Relaxed structures: LiAg3

Superlattices of LiAg3 and LiAl3 were built with (100) interfaces. Each has n planes of Ag and then n of Al, and n was varied. Each stands free: its atoms and lattice relaxed, so the two kinds of layer share one in-plane lattice. The two pure crystals are given unstrained, in the same structure.

Li2Al3Ag3 (Pmmm), 1 + 1 superlattice, relaxed in PBEsol (GPAW):
{"group": "Pmmm", "cell": {"a": 4.308, "b": 4.405, "c": 6.55}, "sites": [["Ag", "1f", 0.5, 0.5, 0], ["Ag", "2s", 0.5, 0, 0.2648], ["Al", "1c", 0, 0, 0.5], ["Al", "2r", 0, 0.5, 0.2403], ["Li", "1a", 0, 0, 0], ["Li", "1h", 0.5, 0.5, 0.5]]}

Li2Al3Ag3 (Pmmn), 2 + 2 superlattice, relaxed in PBEsol (GPAW):
{"group": "Pmmn", "origin": 2, "cell": {"a": 4.022, "b": 7.815, "c": 7.998}, "sites": [["Ag", "2b", 0.25, 0.75, 0.8592], ["Ag", "4e", 0.25, 0.5113, 0.1343], ["Al", "2b", 0.25, 0.75, 0.3791], ["Al", "4e", 0.25, 0.5009, 0.6275], ["Li", "2a", 0.25, 0.25, 0.3761], ["Li", "2a", 0.25, 0.25, 0.8945]]}

LiAl3 (I4/mmm), relaxed in r2SCAN (VASP):
{"group": "I4/mmm", "cell": {"a": 4.008, "c": 7.949}, "sites": [["Al", "2b", 0, 0, 0.5], ["Al", "4d", 0, 0.5, 0.25], ["Li", "2a", 0, 0, 0]]}

LiAl3 (I4/mmm), relaxed in PBEsol (GPAW):
{"group": "I4/mmm", "cell": {"a": 4.021, "c": 8.007}, "sites": [["Al", "2b", 0, 0, 0.5], ["Al", "4d", 0, 0.5, 0.25], ["Li", "2a", 0, 0, 0]]}
